Computed properties of TcPd2PtO6 (Cmmm)

TcPd2PtO6 was built from MnPt3O6 (Cmmm) by replacing 66.7% of the Pt by Pd in an ordered pattern, then replacing Mn by Tc.

How was it computed?
The geometry is from r2SCAN (our DFT code, 500 eV cutoff) under symmetry constraints. Single-point runs followed with PBEsol+SOC (VASP). Values from the hybrid HSE06 (our DFT code) and PBEsol (our DFT code) follow a separate relaxation.

Computing times, on virtual CPUs of a shared AMD EPYC server
Method | k-points | One run
r2SCAN (our DFT code) | 6×6×11 | 78 s on 1 CPU
PBEsol (our DFT code) | 6×6×11 | 50 s on 1 CPU
PBEsol+SOC (VASP) | 6×6×11 | not given
r2SCAN+rVV10 (VASP) | 6×6×11 | not given
OFR2 (VASP) | 6×6×11 | not given
HSE06 (our DFT code) | 6×6×10 | 72 s on 8 CPUs
PBEsol+DMFT (w2dynamics) | 10×6×6 | not given
One run is the wall time to compute the 10-atom cell from scratch, at fixed geometry with those k-points, plus any analysis of its bands, orbitals and charges, which differs between methods. DMFT's k-points and times are for primitive cells, which can have fewer atoms, and one run covers its bands and all the iterations of its loop.

HSE06 tends to make a metal's bands too wide and its moments too large, so a GGA is often nearer to measurement. The density of states is a broadened average over interpolated bands, and can be 20% or more from the value at the Fermi level itself.

Where are the atoms?
{"space_group": "Cmmm (No. 65)", "abc_angstrom": [6.849, 10.077, 3.249], "angles": [90, 90, 90], "sites": [["O", "4j", 0, 0.1228, 0.5], ["O", "8p", 0.2747, 0.1224, 0], ["Tc", "2a", 0, 0, 0], ["Pt", "2b", 0, 0.5, 0], ["Pd", "4f", 0.25, 0.25, 0.5]]}

What does the calculation predict?
Property | Method and value
Formation energy (eV/atom) | r2SCAN gives −0.679, HSE06 gives −0.464, PBEsol gives −0.629
Volume per atom (Å³) | r2SCAN gives 11.21, HSE06 gives 11.03, PBEsol gives 11.07
Bulk modulus (GPa) | PBEsol gives 211
Density of states at E_F (states/eV per atom) | r2SCAN gives 0.57, HSE06 gives 0.29, PBEsol gives 0.59, PBEsol+SOC gives 0.63
Shear modulus (GPa) | PBEsol gives 35
Debye temperature from elasticity (K) | PBEsol gives 300

It has no band gap in r2SCAN, and the states at the Fermi level are mainly Pd d, Tc d and O p. It has none in HSE06 either. Local-orbital vdW-DF2 in the program SIESTA disagrees on the volume per atom, giving 12.56 Å³. Dynamical mean-field theory (PBEsol+DMFT in w2dynamics; U = 5.2 eV and J = 0.7 eV on Pd d; U = 4.2 eV and J = 0.58 eV on Tc d; a static U of 8 eV on O p) describes the paramagnet at 600 K. Such results depend on U and J, and some true Mott insulators stay metals. The paramagnet is a bad metal, in which d electrons of Tc and Pd scatter too strongly to form quasiparticles, so it has no mass enhancement. It has unscreened d moments of up to 1.7 μB.

What is known of its stability?
At 0 K, r2SCAN finds no imaginary vibration at the zone centre, though HSE06 finds it unstable against strain.